Relaxed structures: Co7Ga3

Films of Co7Ga3 were cut with (100) or (110) faces. Each has the bulk's composition, and bare surfaces. Indices refer to the conventional cell of the ordered crystal (C2/m). On the cubic axes of the simpler crystal in which Co and Ga aren't told apart, (100) is of the type {211} and (110) is of the type {321}. The in-plane lattice was held at the bulk's, and all atoms relaxed.

The (100) surface of Co7Ga3 (C2/m), 11.3 Å film, spin-polarized, relaxed in PBEsol:
20
Lattice="4.03 0 0 0 4.8806 0 0 0 23.2018" pbc="T T F"
Ga 2.015 2.432 6.583
Co 2.015 0.005 6.95
Co 0 3.718 7.442
Co 0 1.291 7.594
Co 2.015 1.29 8.956
Ga 2.015 3.685 8.992
Co 0 0.025 9.722
Co 0 2.42 9.733
Ga 2.015 0.412 11.207
Co 2.015 2.772 11.204
Co 0 1.417 11.998
Ga 0 3.777 11.995
Co 2.015 1.77 13.469
Co 2.015 4.164 13.48
Ga 0 0.504 14.21
Co 0 2.899 14.246
Co 2.015 2.898 15.607
Co 2.015 0.471 15.759
Co 0 4.184 16.252
Ga 0 1.758 16.619

The (110) surface of Co7Ga3 (C2/m), 7.6 Å film, spin-polarized, relaxed in PBEsol:
20
Lattice="4.8806 0.0009 0 -1.3953 5.996 0 0 0 19.8797" pbc="T T F"
Co -0.424 5.619 6.623
Co 2.084 5.574 6.696
Ga 0.907 3.483 7.067
Co 3.411 3.618 7.432
Ga 2.437 1.438 7.837
Co -0.012 1.389 7.925
Co 0.18 5.274 8.761
Ga 2.668 5.279 8.924
Co -0.656 3.015 9.616
Co 1.754 3.06 9.551
Co 0.657 1.045 10.264
Co 3.127 1.001 10.329
Ga 0.819 4.778 10.955
Co 3.306 4.783 11.119
Ga 2.444 2.623 12.043
Co 0.013 2.672 11.954
Co 1.47 0.443 12.448
Ga 3.974 0.578 12.813
Co 1.402 4.483 13.183
Co -0.97 4.437 13.257

The (110) surface of Co7Ga3 (C2/m), 7.6 Å film, spin-polarized, relaxed in r2SCAN (doubtful):
20
Lattice="4.9376 -0.1031 0 -1.5395 6.1939 0 0 0 19.8797" pbc="T T F"
Co -0.629 5.828 6.639
Co 1.885 5.715 6.678
Ga 0.773 3.546 7.105
Co 3.291 3.667 7.328
Ga 2.363 1.435 7.858
Co -0.129 1.416 7.991
Co -0.001 5.402 8.771
Ga 2.513 5.351 8.927
Co 1.624 3.081 9.553
Co 4.107 3.085 9.55
Co 0.744 0.986 10.329
Co 3.228 0.99 10.327
Ga 0.799 4.914 10.952
Co 3.314 4.863 11.109
Co 0.043 2.758 11.889
Ga 2.489 2.636 12.022
Co 1.561 0.404 12.551
Ga 4.079 0.524 12.775
Co -0.996 4.54 13.24
Co 1.427 4.55 13.202
